Relaxed structures: SnGe2Si5

One point defect at a time was put into SnGe2Si5: Ge-on-Si antisite (next to 4 Si); Sn interstitial; Cu interstitial. The perfect cell has 32 atoms. Its lattice was held, and the atoms relaxed.

A neutral Ge-on-Si antisite (next to 4 Si) in SnGe2Si5 (P-42m), 32-atom cell, relaxed in r2SCAN (VASP):
{"group": "I-42m", "cell": {"a": 11.275, "c": 11.261}, "sites": [["Ge", "2b", 0, 0, 0.5], ["Ge", "16j", 0.0001, 0.2505, 0.7507], ["Si", "2a", 0, 0, 0], ["Si", "4c", 0, 0.5, 0], ["Si", "8i", 0.1189, 0.1189, 0.1279], ["Si", "8i", 0.1211, 0.1211, 0.6301], ["Si", "16j", 0.1188, 0.3808, 0.3723], ["Sn", "8i", 0.2495, 0.2495, 0.9999]]}

A neutral Ge-on-Si antisite (next to 4 Si) in SnGe2Si5 (P-42m), 32-atom cell, relaxed in PBEsol (Quantum ESPRESSO):
{"group": "I-42m", "cell": {"a": 11.252, "c": 11.24}, "sites": [["Ge", "2b", 0, 0, 0.5], ["Ge", "16j", 0.0001, 0.2506, 0.7506], ["Si", "2a", 0, 0, 0], ["Si", "4c", 0, 0.5, 0], ["Si", "8i", 0.1188, 0.1188, 0.128], ["Si", "8i", 0.1211, 0.1211, 0.6301], ["Si", "16j", 0.1187, 0.3809, 0.3722], ["Sn", "8i", 0.2495, 0.2495, 0.9999]]}

A neutral Cu interstitial in SnGe2Si5 (P-42m), 32-atom cell, relaxed in r2SCAN (VASP):
{"group": "I222", "cell": {"a": 11.261, "b": 11.275, "c": 11.275}, "sites": [["Cu", "2c", 0, 0, 0.5], ["Ge", "4e", 0.2491, 0.5, 0.5], ["Ge", "4f", 0.2475, 0.5, 0], ["Ge", "8k", 0.2484, 0.249, 0.7478], ["Si", "4g", 0, 0.2502, 0], ["Si", "4h", 0, 0.2498, 0.5], ["Si", "8k", 0.1272, 0.3688, 0.1194], ["Si", "8k", 0.1274, 0.3689, 0.6185], ["Si", "8k", 0.1292, 0.132, 0.8822], ["Si", "8k", 0.1294, 0.1319, 0.3794], ["Sn", "4i", 0, 0, 0.2456], ["Sn", "4j", 0, 0.5, 0.2505]]}

A neutral Cu interstitial in SnGe2Si5 (P-42m), 32-atom cell, relaxed in PBEsol (Quantum ESPRESSO):
{"group": "I222", "cell": {"a": 11.24, "b": 11.252, "c": 11.252}, "sites": [["Cu", "2c", 0, 0, 0.5], ["Ge", "4e", 0.2491, 0.5, 0.5], ["Ge", "4f", 0.2476, 0.5, 0], ["Ge", "8k", 0.2483, 0.249, 0.7476], ["Si", "4g", 0, 0.2502, 0], ["Si", "4h", 0, 0.2492, 0.5], ["Si", "8k", 0.1272, 0.3687, 0.1193], ["Si", "8k", 0.1273, 0.3687, 0.6182], ["Si", "8k", 0.1294, 0.1321, 0.8824], ["Si", "8k", 0.1298, 0.132, 0.3793], ["Sn", "4i", 0, 0, 0.2456], ["Sn", "4j", 0, 0.5, 0.2506]]}
